Relaxed structures: Ni3Au2In2

Films of Ni3Au2In2 with (0001) faces were cut to different thicknesses. Each has the bulk's composition, and bare surfaces. Indices refer to the conventional cell of the ordered crystal (R-3m). The in-plane lattice was held at the bulk's, and all atoms relaxed.

Ni3Au2In2 (R-3m), relaxed in r2SCAN+rVV10:
{"group": "R-3m", "cell": {"a": 4.323, "c": 20.092}, "sites": [["Au", "6c", 0, 0, 0.1305], ["In", "6c", 0, 0, 0.3904], ["Ni", "3a", 0, 0, 0], ["Ni", "6c", 0, 0, 0.2595]]}

The (0001) surface of Ni3Au2In2 (R-3m), 6.7 Å film, relaxed in r2SCAN:
7
Lattice="4.3401 0 0 -2.17 3.7586 0 0 0 18.2331" pbc="T T F"
Au 0 2.506 6.587
Ni 0 0 7.614
In 2.17 1.253 7.963
Ni 0 2.506 9.117
In 0 0 10.27
Ni 2.17 1.253 10.619
Au 0 2.506 11.646

The (0001) surface of Ni3Au2In2 (R-3m), 6.7 Å film, relaxed in PBEsol:
7
Lattice="4.3254 0 0 -2.1627 3.7459 0 0 0 18.2331" pbc="T T F"
Au 0 2.497 6.605
Ni 0 0 7.615
In 2.163 1.249 7.964
Ni 0 2.497 9.117
In 0 0 10.269
Ni 2.163 1.249 10.618
Au 0 2.497 11.628

The (0001) surface of Ni3Au2In2 (R-3m), 6.7 Å film, relaxed in r2SCAN+rVV10:
7
Lattice="4.323 0 0 -2.1615 3.7438 0 0 0 18.2331" pbc="T T F"
Au 0 2.496 6.591
Ni 0 0 7.616
In 2.161 1.248 7.97
Ni 0 2.496 9.117
In 0 0 10.263
Ni 2.161 1.248 10.618
Au 0 2.496 11.642

The (0001) surface of Ni3Au2In2 (R-3m), 13.3 Å film, relaxed in r2SCAN:
14
Lattice="4.3401 0 0 -2.17 3.7586 0 0 0 24.8967" pbc="T T F"
Au 0 2.506 6.576
Ni 0 0 7.536
In 2.17 1.253 7.929
Ni 0 2.506 9.125
In 0 0 10.211
Ni 2.17 1.253 10.558
Au 0 2.506 11.727
Au 2.17 1.253 13.17
Ni 0 2.506 14.338
In 0 0 14.685
Ni 2.17 1.253 15.772
In 0 2.506 16.968
Ni 0 0 17.361
Au 2.17 1.253 18.321

The (0001) surface of Ni3Au2In2 (R-3m), 13.3 Å film, relaxed in PBEsol:
14
Lattice="4.3254 0 0 -2.1627 3.7459 0 0 0 24.8967" pbc="T T F"
Au 0 2.497 6.631
Ni 0 0 7.586
In 2.163 1.249 7.949
Ni 0 2.497 9.162
In 0 0 10.258
Ni 2.163 1.249 10.563
Au 0 2.497 11.743
Au 2.163 1.249 13.154
Ni 0 2.497 14.333
In 0 0 14.638
Ni 2.163 1.249 15.735
In 0 2.497 16.948
Ni 0 0 17.311
Au 2.163 1.249 18.266

The (0001) surface of Ni3Au2In2 (R-3m), 13.3 Å film, relaxed in r2SCAN+rVV10:
14
Lattice="4.323 0 0 -2.1615 3.7438 0 0 0 24.8967" pbc="T T F"
Au 0 2.496 6.596
Ni 0 0 7.564
In 2.161 1.248 7.952
Ni 0 2.496 9.139
In 0 0 10.232
Ni 2.161 1.248 10.566
Au 0 2.496 11.734
Au 2.161 1.248 13.163
Ni 0 2.496 14.331
In 0 0 14.665
Ni 2.161 1.248 15.757
In 0 2.496 16.945
Ni 0 0 17.333
Au 2.161 1.248 18.3

The (0001) surface of Ni3Au2In2 (R-3m), 20.0 Å film, relaxed in r2SCAN:
21
Lattice="4.3401 0 0 -2.17 3.7586 0 0 0 31.5603" pbc="T T F"
Au 0 2.506 6.529
Ni 0 0 7.479
In 2.17 1.253 7.875
Ni 0 2.506 9.088
In 0 0 10.156
Ni 2.17 1.253 10.508
Au 0 2.506 11.685
Au 2.17 1.253 13.138
Ni 0 2.506 14.274
In 0 0 14.639
Ni 2.17 1.253 15.78
In 0 2.506 16.921
Ni 0 0 17.286
Au 2.17 1.253 18.423
Au 0 0 19.876
Ni 2.17 1.253 21.052
In 0 2.506 21.405
Ni 0 0 22.472
In 2.17 1.253 23.686
Ni 0 2.506 24.081
Au 0 0 25.031

The (0001) surface of Ni3Au2In2 (R-3m), 20.0 Å film, relaxed in PBEsol:
21
Lattice="4.3254 0 0 -2.1627 3.7459 0 0 0 31.5603" pbc="T T F"
Au 0 2.497 6.624
Ni 0 0 7.569
In 2.163 1.249 7.934
Ni 0 2.497 9.166
In 0 0 10.242
Ni 2.163 1.249 10.551
Au 0 2.497 11.743
Au 2.163 1.249 13.158
Ni 0 2.497 14.319
In 0 0 14.612
Ni 2.163 1.249 15.78
In 0 2.497 16.948
Ni 0 0 17.242
Au 2.163 1.249 18.402
Au 0 0 19.817
Ni 2.163 1.249 21.01
In 0 2.497 21.318
Ni 0 0 22.395
In 2.163 1.249 23.626
Ni 0 2.497 23.992
Au 0 0 24.936

The (0001) surface of Ni3Au2In2 (R-3m), 20.0 Å film, relaxed in r2SCAN+rVV10:
21
Lattice="4.323 0 0 -2.1615 3.7438 0 0 0 31.5603" pbc="T T F"
Au 0 2.496 6.573
Ni 0 0 7.533
In 2.161 1.248 7.92
Ni 0 2.496 9.126
In 0 0 10.201
Ni 2.161 1.248 10.538
Au 0 2.496 11.715
Au 2.161 1.248 13.151
Ni 0 2.496 14.295
In 0 0 14.633
Ni 2.161 1.248 15.78
In 0 2.496 16.927
Ni 0 0 17.265
Au 2.161 1.248 18.41
Au 0 0 19.845
Ni 2.161 1.248 21.022
In 0 2.496 21.359
Ni 0 0 22.435
In 2.161 1.248 23.64
Ni 0 2.496 24.028
Au 0 0 24.987
